Tetragonal Gd2Au2Cu4As5 from first principles

The starting structure is that of Eu2Cu6P5 (I4/mmm), with Eu replaced by Gd, P replaced by As, and the Cu on one of its sites replaced by Au.

Method
VASP relaxed the atoms and the lattice in PBE+U, with PBE PAW potentials (Cu, As, Gd, Au), a 520 eV cutoff, Gaussian smearing of 0.1 eV, U = 6 eV on Gd f and 7×7×7 k-points along the computed cell's own vectors. The spins are collinear and spin–orbit coupling is left out, so no moment has an orbital part. An atom's moment is the part within a sphere round it, so the atoms' moments needn't add up to the cell's. In a test, a search of spin orders like the one below ended with antiparallel spins for three in four known antiferromagnets, and with parallel ones for seven in eight ferromagnets.

Computing times, on virtual CPUs of a shared Intel Xeon server
Method | k-points | Work | Runs | Total CPU time
PBE+U (VASP) | 7×7×7 | 1 cell of 13 atoms, relaxed | 7 | 43 h
A total includes any relaxation, mostly from another method's geometry, and further runs for band edges, spin states, other properties or references, whose cells and meshes can differ.

The atoms moved far, or the cell changed much in shape, as it relaxed. So its bonds may not be those of the starting structure. The PBE+U formation energy is against the pure elements, each relaxed by the same method, and has no fitted corrections. In a test on known compounds, such values lay typically 0.05 eV per atom from measured enthalpies, and over 0.18 in one case of ten. It doesn't show whether the crystal is stable against other compounds.

Structure
The crystal is tetragonal, I4/mmm (No. 139), with a = 3.982 Å, c = 30.710 Å. These and the sites are of the conventional cell, and the computed one has 13 atoms.

Element | Site | Position | Spin moment in PBE+U (μB)
Cu | 8g | 0, 1/2, 0.0491 | −0.01
As | 2b | 0, 0, 1/2 | 0.00
As | 4e | 0, 0, 0.0956 | −0.02
As | 4e | 0, 0, 0.1833 | −0.03
Gd | 4e | 0, 0, 0.3545 | 6.91
Au | 4d | 0, 1/2, 1/4 | −0.01

Results
Property | Method and value
Net spin moment of the 13-atom cell | PBE+U gives 14.22 μB
Formation energy | PBE+U gives −0.365 eV/atom
Volume | PBE+U gives 18.73 Å³ per atom

In PBE+U the state given has parallel spins, and no gap or one of under 0.1 eV. Its spins started with sizes of 7 μB on Gd. The crystal was first relaxed from a start with parallel spins, and two other patterns of signs were then tried at that geometry. The first state is the one given. The nearest other had antiparallel spins that cancel, and lay within 1 meV per atom of Gd of it, above or below. So small a difference leaves the true order open. The relaxation kept the symmetry of the atoms and their starting spins. Any distortions of under 0.02 Å were then averaged out.